Relaxed structures: HfTiCl8

In HfTiCl8, one Ti atom in 4 was replaced by V, Zr or Nb. All runs used one cell of 40 atoms, in which the atoms and the lattice relaxed.

V substituting for Ti in HfTiCl8 (P2), 1 in 4, spin-polarized, relaxed in PBE+D3(BJ):
{"group": "C2", "cell": {"a": 14.443, "b": 14.612, "c": 12.131, "beta": 124.82}, "sites": [["Cl", "4c", 0.1096, 0.4393, 0.2365], ["Cl", "4c", 0.1103, 0.5531, 0.9947], ["Cl", "4c", 0.1116, 0.9429, 0.2358], ["Cl", "4c", 0.112, 0.4434, 0.7356], ["Cl", "4c", 0.1127, 0.9441, 0.7358], ["Cl", "4c", 0.1136, 0.0521, 0.4932], ["Cl", "4c", 0.1147, 0.0505, 0.9949], ["Cl", "4c", 0.115, 0.551, 0.4957], ["Cl", "4c", 0.1205, 0.8226, 0.5094], ["Cl", "4c", 0.1206, 0.3217, 0.5096], ["Cl", "4c", 0.1207, 0.8214, 0.0098], ["Cl", "4c", 0.1215, 0.3316, 0.0104], ["Cl", "4c", 0.1286, 0.6813, 0.768], ["Cl", "4c", 0.1289, 0.1828, 0.2622], ["Cl", "4c", 0.1304, 0.1836, 0.7682], ["Cl", "4c", 0.1336, 0.6816, 0.2687], ["Hf", "4c", 0.0003, 0.0807, 0.751], ["Hf", "4c", 0.0035, 0.5789, 0.2518], ["Ti", "2a", 0, 0.9169, 0], ["Ti", "2b", 0, 0.4171, 0.5], ["Ti", "2b", 0, 0.918, 0.5], ["V", "2a", 0, 0.423, 0]]}

Zr substituting for Ti in HfTiCl8 (P2), 1 in 4, relaxed in PBE+D3(BJ):
{"group": "C2", "cell": {"a": 14.514, "b": 14.736, "c": 12.196, "beta": 124.87}, "sites": [["Cl", "4c", 0.1105, 0.4449, 0.7343], ["Cl", "4c", 0.1113, 0.9435, 0.7351], ["Cl", "4c", 0.1116, 0.9445, 0.2349], ["Cl", "4c", 0.1133, 0.0507, 0.4935], ["Cl", "4c", 0.1133, 0.0517, 0.9931], ["Cl", "4c", 0.1144, 0.5534, 0.9899], ["Cl", "4c", 0.1147, 0.5523, 0.4968], ["Cl", "4c", 0.117, 0.4454, 0.2459], ["Cl", "4c", 0.1202, 0.8241, 0.0102], ["Cl", "4c", 0.1203, 0.8236, 0.5101], ["Cl", "4c", 0.1205, 0.3242, 0.5106], ["Cl", "4c", 0.1266, 0.683, 0.7597], ["Cl", "4c", 0.1293, 0.1821, 0.2678], ["Cl", "4c", 0.1296, 0.3156, 0.0118], ["Cl", "4c", 0.1296, 0.1807, 0.7632], ["Cl", "4c", 0.13, 0.683, 0.2667], ["Hf", "4c", 0.0004, 0.08, 0.7497], ["Hf", "4c", 0.0021, 0.5817, 0.2548], ["Ti", "2a", 0, 0.9189, 0], ["Ti", "2b", 0, 0.4187, 0.5], ["Ti", "2b", 0, 0.9183, 0.5], ["Zr", "2a", 0, 0.4152, 0]]}

Nb substituting for Ti in HfTiCl8 (P2), 1 in 4, spin-polarized, relaxed in PBE+D3(BJ):
{"group": "C2", "cell": {"a": 14.475, "b": 14.707, "c": 12.171, "beta": 124.86}, "sites": [["Cl", "4c", 0.1105, 0.444, 0.7355], ["Cl", "4c", 0.1117, 0.9433, 0.7357], ["Cl", "4c", 0.1119, 0.9442, 0.2353], ["Cl", "4c", 0.1136, 0.051, 0.4938], ["Cl", "4c", 0.1138, 0.0515, 0.9937], ["Cl", "4c", 0.114, 0.5522, 0.9924], ["Cl", "4c", 0.1149, 0.5525, 0.4965], ["Cl", "4c", 0.1165, 0.4466, 0.2413], ["Cl", "4c", 0.1205, 0.8236, 0.0098], ["Cl", "4c", 0.121, 0.8232, 0.5105], ["Cl", "4c", 0.121, 0.3238, 0.51], ["Cl", "4c", 0.1228, 0.3176, 0.0099], ["Cl", "4c", 0.1291, 0.6831, 0.2654], ["Cl", "4c", 0.1292, 0.1822, 0.2666], ["Cl", "4c", 0.1292, 0.6823, 0.764], ["Cl", "4c", 0.1303, 0.1811, 0.7648], ["Hf", "4c", 0.0004, 0.0799, 0.7498], ["Hf", "4c", 0.0017, 0.581, 0.2544], ["Nb", "2a", 0, 0.4195, 0], ["Ti", "2a", 0, 0.9185, 0], ["Ti", "2b", 0, 0.4182, 0.5], ["Ti", "2b", 0, 0.9181, 0.5]]}
